Relaxed structures: WMo2Cr

Films of WMo2Cr with (110) faces were cut to different thicknesses. Each has the bulk's composition, and bare surfaces. The in-plane lattice was held at the bulk's, and all atoms relaxed.

WMo2Cr (F-43m), spin-polarized, relaxed in PBEsol (VASP):
{"group": "F-43m", "cell": {"a": 6.137}, "sites": [["Cr", "4d", 0.25, 0.25, 0.75], ["Mo", "4b", 0, 0, 0.5], ["Mo", "4c", 0.25, 0.25, 0.25], ["W", "4a", 0, 0, 0]]}

The (110) surface of WMo2Cr (F-43m), 4.3 Å film, spin-polarized, relaxed in r2SCAN (VASP) (doubtful):
8
Lattice="6.1828 0 0 0 4.3719 0 0 0 15.1698" pbc="T T F"
Mo 0.017 2.186 6.524
Cr 1.559 0 6.605
Mo 4.606 0 6.564
W 3.092 2.186 6.567
W 0 0 8.603
Mo 3.109 0 8.645
Mo 1.514 2.186 8.606
Cr 4.651 2.186 8.564

The (110) surface of WMo2Cr (F-43m), 4.3 Å film, spin-polarized, relaxed in PBEsol (VASP) (doubtful):
8
Lattice="6.1372 0 0 0 4.3396 0 0 0 15.1698" pbc="T T F"
Mo 4.587 0 6.516
Mo 0.023 2.17 6.591
W 3.035 2.17 6.6
Cr 1.56 0 6.751
Cr 4.629 2.17 8.419
Mo 3.092 0 8.578
W 6.104 0 8.569
Mo 1.519 2.17 8.654

The (110) surface of WMo2Cr (F-43m), 6.5 Å film, spin-polarized, relaxed in r2SCAN (VASP) (doubtful):
12
Lattice="6.1828 0 0 0 4.3719 0 0 0 17.3396" pbc="T T F"
Cr 1.55 0 6.504
W 3.119 2.186 6.529
Mo 6.164 2.186 6.499
Mo 4.634 0 6.562
Mo 3.133 0 8.67
W 6.132 0 8.67
Mo 1.549 2.186 8.67
Cr 4.622 2.186 8.67
Cr 1.55 0 10.835
Mo 4.634 0 10.778
W 3.119 2.186 10.81
Mo 6.164 2.186 10.84

The (110) surface of WMo2Cr (F-43m), 6.5 Å film, spin-polarized, relaxed in PBEsol (VASP) (doubtful):
12
Lattice="6.1372 0 0 0 4.3396 0 0 0 17.3396" pbc="T T F"
Mo 4.591 0 6.529
Cr 1.546 0 6.641
Mo 0.031 2.17 6.55
W 3.055 2.17 6.568
Mo 3.077 0 8.67
W 6.108 0 8.67
Mo 1.534 2.17 8.67
Cr 4.588 2.17 8.67
Cr 1.546 0 10.698
Mo 4.591 0 10.811
Mo 0.031 2.17 10.789
W 3.055 2.17 10.771

The (110) surface of WMo2Cr (F-43m), 8.7 Å film, spin-polarized, relaxed in r2SCAN (VASP) (doubtful):
16
Lattice="6.1828 0 0 0 4.3719 0 0 0 19.5094" pbc="T T F"
Mo 4.626 0 6.538
Mo 0 2.186 6.478
W 3.108 2.186 6.523
Cr 1.555 0 6.558
Cr 4.627 2.186 8.623
Mo 3.11 0 8.675
W 6.161 0 8.661
Mo 1.545 2.186 8.65
Mo 0.018 2.186 10.835
W 3.07 2.186 10.849
Cr 1.535 0 10.887
Mo 4.636 0 10.859
W 0.017 0 12.986
Mo 3.092 0 13.032
Mo 1.535 2.186 12.971
Cr 4.647 2.186 12.951

The (110) surface of WMo2Cr (F-43m), 8.7 Å film, spin-polarized, relaxed in PBEsol (VASP) (doubtful):
16
Lattice="6.1372 0 0 0 4.3396 0 0 0 19.5094" pbc="T T F"
Mo 4.593 0 6.524
Mo 0.031 2.17 6.54
W 3.054 2.17 6.567
Cr 1.552 0 6.689
W 6.125 0 8.646
Cr 4.594 2.17 8.628
Mo 3.068 0 8.655
Mo 1.532 2.17 8.702
Mo 4.601 0 10.807
Cr 1.525 0 10.882
W 3.057 2.17 10.864
Mo 6.136 2.17 10.855
Cr 4.621 2.17 12.82
W 6.123 0 12.943
Mo 3.1 0 12.969
Mo 1.524 2.17 12.985
